Relaxed structures: MnCo2Al

In MnCo2Al, a fraction x of the Co atoms was replaced by Cu. Every composition used one cell of 16 atoms with 8 of these sites, and the atoms and the lattice relaxed.

MnCoCuAl (F-43m), spin-polarized, relaxed in PBEsol (VASP):
{"group": "F-43m", "cell": {"a": 5.738}, "sites": [["Al", "4b", 0, 0, 0.5], ["Co", "4c", 0.25, 0.25, 0.25], ["Cu", "4d", 0.25, 0.25, 0.75], ["Mn", "4a", 0, 0, 0]]}

MnCu2Al (Fm-3m), spin-polarized, relaxed in PBEsol (VASP):
{"group": "Fm-3m", "cell": {"a": 5.847}, "sites": [["Al", "4b", 0, 0, 0.5], ["Cu", "8c", 0.25, 0.25, 0.25], ["Mn", "4a", 0, 0, 0]]}
